Crystal record: Gd3CdAlS7 (P63)

The starting structure is Materials Project mp-1192574.

Method
VASP relaxed the atoms and the lattice in PBE+U, with PBE PAW potentials (Al, S, Cd, Gd), a 520 eV cutoff, Gaussian smearing of 0.05 eV, U = 6 eV on Gd f and 3×3×4 k-points along the computed cell's own vectors. The spins are collinear and spin–orbit coupling is left out, so no moment has an orbital part. An atom's moment is the part within a sphere round it, so the atoms' moments needn't add up to the cell's. In a test, a search of spin orders like the one below ended with antiparallel spins for three in four known antiferromagnets, and with parallel ones for seven in eight ferromagnets.

Computing times, on virtual CPUs of a shared server
Method | k-points | Work | Runs | Total CPU time
PBE+U (VASP) | 3×3×4 | 1 cell of 24 atoms, relaxed | 4 | 25 h
A total includes any relaxation, mostly from another method's geometry, and further runs for band edges, spin states, other properties or references, whose cells and meshes can differ.

The PBE+U formation energy is against the pure elements, each relaxed by the same method. It includes the fitted corrections of Wang et al. (2021) that the Materials Project uses: −0.503 eV for each S. In a test on known compounds, such values lay typically 0.05 eV per atom from measured enthalpies, and over 0.18 in one case of ten. It doesn't show whether the crystal is stable against other compounds.

Structure
The crystal is hexagonal, P63 (No. 173), with a = 9.841 Å, c = 6.299 Å. These and the sites are of the conventional cell, and the computed one has 24 atoms.

Element | Site | Position | Spin moment in PBE+U (μB)
Al | 2b | 1/3, 2/3, 0.1402 | 0.00
S | 6c | 0.1116, 0.2576, 0.3014 | −0.03
S | 6c | 0.5218, 0.0954, 0.4845 | −0.03
S | 2b | 2/3, 1/3, 0.0009 | −0.03
Cd | 2a | 0, 0, 0.0304 | 0.00
Gd | 6c | 0.3817, 0.2287, 0.2176 | 6.86

Results
Net spin moment of the 24-atom cell: PBE+U gives 42.00 μB
Formation energy: PBE+U gives −1.858 eV/atom
Volume: PBE+U gives 22.01 Å³ per atom

In PBE+U the state given has parallel spins, and a gap at the computed k-points. Its spins started with sizes of 7 μB on Gd. The crystal was first relaxed from a start with parallel spins, and two other patterns of signs were then tried at that geometry. The first state is the one given. The nearest other had antiparallel spins that cancel, and lay within 1 meV per atom of Gd of it, above or below. So small a difference leaves the true order open. The relaxation kept the symmetry of the atoms and their starting spins. Any distortions of under 0.02 Å were then averaged out.